Tetragonal K2BaSrSb2 from first principles

K2BaSrSb2 was built from NaSrAs (F-43m) by replacing 50% of the Sr by Ba in an ordered pattern, then replacing As by Sb, then replacing Na by K.

Method
We optimised the atoms and lattice with plane-wave r2SCAN in our DFT code, keeping the symmetry. For comparison we relaxed it with the hybrid HSE06 (VASP) and PBEsol (our DFT code).

Computing times, on virtual CPUs of a shared AMD EPYC server
Method | k-points | One run
r2SCAN (our DFT code) | 5×5×4 | 50 s on 1 CPU
PBEsol (our DFT code) | 5×5×4 | 29 s on 1 CPU
SCAN+rVV10 (VASP) | 5×5×4 | not given
DD-r2SCANH (our DFT code) | 3×3×2 | 62 s on 1 CPU
HSE06 (VASP) | 3×3×2 | not given
One run is the wall time to compute the 6-atom cell from scratch, at fixed geometry with those k-points, plus any analysis of its bands, orbitals and charges, which differs between methods. One run of DD-r2SCANH (our DFT code) leaves out the run for its permittivity. Semilocal runs correct the energies, forces and stresses of HSE06 (VASP) for a coarse k-mesh, and a single run's time leaves them out.

Spin-orbit coupling is left out of the properties listed below, though the crystal holds Sb. The HSE06 k-mesh is coarse, which can put its gap about 0.05 eV off.

Properties
Property | Method and value
Band gap (eV) | r2SCAN gives 1.48, HSE06 gives 1.66, PBEsol gives 1.04
Formation energy (eV/atom) | r2SCAN gives −0.948, HSE06 gives −0.862, PBEsol gives −0.738
Volume per atom (Å³) | r2SCAN gives 44.71, HSE06 gives 44.74, PBEsol gives 43.09
Mean static permittivity | r2SCAN gives 9.0
Bulk modulus (GPa) | PBEsol gives 22
Harmonic-mean electron mass (m_e) | r2SCAN gives 0.236, HSE06 gives 0.219, PBEsol gives 0.210

In r2SCAN the gap is indirect; the valence edge is mainly Sb p; the conduction edge is mainly K s and Sb s. The hybrid DD-r2SCANH in our DFT code disagrees on the band gap, giving 2.22 eV.

Stability
At 0 K, r2SCAN finds no imaginary vibration at the zone centre.

Structure
data_K2BaSrSb2
_symmetry_space_group_name_H-M 'P-4m2'
_symmetry_Int_Tables_number 115
_cell_length_a 5.746
_cell_length_b 5.746
_cell_length_c 8.124
_cell_angle_alpha 90
_cell_angle_beta 90
_cell_angle_gamma 90
loop_
_atom_site_label
_atom_site_fract_x
_atom_site_fract_y
_atom_site_fract_z
K1 0 0 0
K2 0.5 0.5 0.5
Sb1 0.5 0 0.2419
Ba1 0 0 0.5
Sr1 0.5 0.5 0